Relaxed structures: Sr4As2O

In Sr4As2O, every As atom was replaced by P, Sb or Bi. Each began in the structure of Sr4As2O, and the atoms and the lattice relaxed within its symmetry.

Sr4As2O (I4/mmm), relaxed in PBE (VASP):
{"group": "I4/mmm", "cell": {"a": 4.883, "c": 16.454}, "sites": [["As", "4e", 0, 0, 0.1361], ["O", "2b", 0, 0, 0.5], ["Sr", "4c", 0, 0.5, 0], ["Sr", "4e", 0, 0, 0.3261]]}

Sr4P2O (I4/mmm), unstable to distortion according to a learned potential, relaxed in PBE (VASP):
{"group": "I4/mmm", "cell": {"a": 4.835, "c": 16.044}, "sites": [["O", "2b", 0, 0, 0.5], ["P", "4e", 0, 0, 0.1352], ["Sr", "4c", 0, 0.5, 0], ["Sr", "4e", 0, 0, 0.3241]]}

Sr4Bi2O (I4/mmm), relaxed in PBE (VASP):
{"group": "I4/mmm", "cell": {"a": 5.056, "c": 17.665}, "sites": [["Bi", "4e", 0, 0, 0.1392], ["O", "2b", 0, 0, 0.5], ["Sr", "4c", 0, 0.5, 0], ["Sr", "4e", 0, 0, 0.3329]]}

Sr4P2O (I4/mmm), held on the lattice of Sr4As2O, relaxed in PBE (VASP):
{"group": "I4/mmm", "cell": {"a": 4.883, "c": 16.454}, "sites": [["O", "2b", 0, 0, 0.5], ["P", "4e", 0, 0, 0.1352], ["Sr", "4c", 0, 0.5, 0], ["Sr", "4e", 0, 0, 0.3239]]}
